Sr2IrRhZn4 (Amm2)

This crystal was derived from CaRhZn2 (Cmcm) by replacing 50% of the Rh by Ir in an ordered pattern, then replacing Ca by Sr.

How was it computed?
Our DFT code relaxed the cell in r2SCAN, with our DFT code's soft PAW datasets, plane waves to 500 eV, Gaussian smearing of 0.1 eV. A copy was also relaxed with the hybrid HSE06 (our DFT code) and PBEsol (our DFT code).

Computing times, on virtual CPUs of a shared AMD EPYC server
Method | k-points | One run
r2SCAN (our DFT code) | 10×10×6 | 3.9 min on 1 CPU
r2SCAN (VASP) | 10×10×6 | not given
PBEsol (our DFT code) | 10×10×6 | 2.6 min on 1 CPU
r2SCAN+D3(BJ)-ATM+SOC (our DFT code) | 10×10×6 | 3.7 min on 4 CPUs
HSE06 (our DFT code) | 8×8×5 | 2.4 min on 8 CPUs
One run is the wall time to compute the 8-atom cell from scratch, at fixed geometry with those k-points, plus any analysis of its bands, orbitals and charges, which differs between methods.

HSE06 tends to make a metal's bands too wide and its moments too large, so a GGA is often nearer to measurement. The density of states is a broadened average over interpolated bands, and can be 20% or more from the value at the Fermi level itself.

What does the calculation predict?
Property | Method and value
Formation energy (eV/atom) | r2SCAN gives −0.378, HSE06 gives −0.375, PBEsol gives −0.297
Volume per atom (Å³) | r2SCAN gives 21.31, HSE06 gives 21.76, PBEsol gives 20.66
Density of states at E_F (states/eV per atom) | r2SCAN gives 0.48, HSE06 gives 0.43, PBEsol gives 0.52
Highest phonon at Γ (cm⁻¹) | PBEsol gives 207

It has no band gap in r2SCAN. It has none in HSE06 either.

What is known of its stability?
At 0 K, PBEsol finds no imaginary vibration at the zone centre.

Where are the atoms?
The crystal is orthorhombic (Amm2). Its primitive cell in JSON:
{"lattice_angstrom": [[2.0912, -5.5307, 0.0], [2.0912, 5.5307, 0.0], [0.0, 0.0, 7.3684]], "species": ["Sr", "Sr", "Zn", "Zn", "Zn", "Zn", "Ir", "Rh"], "fractional": [[0.9458, 0.0542, 0.25], [0.0537, 0.9463, 0.75], [0.6786, 0.3214, 0.0642], [0.321, 0.679, 0.9358], [0.321, 0.679, 0.5642], [0.6786, 0.3214, 0.4358], [0.2253, 0.7747, 0.25], [0.7758, 0.2242, 0.75]]}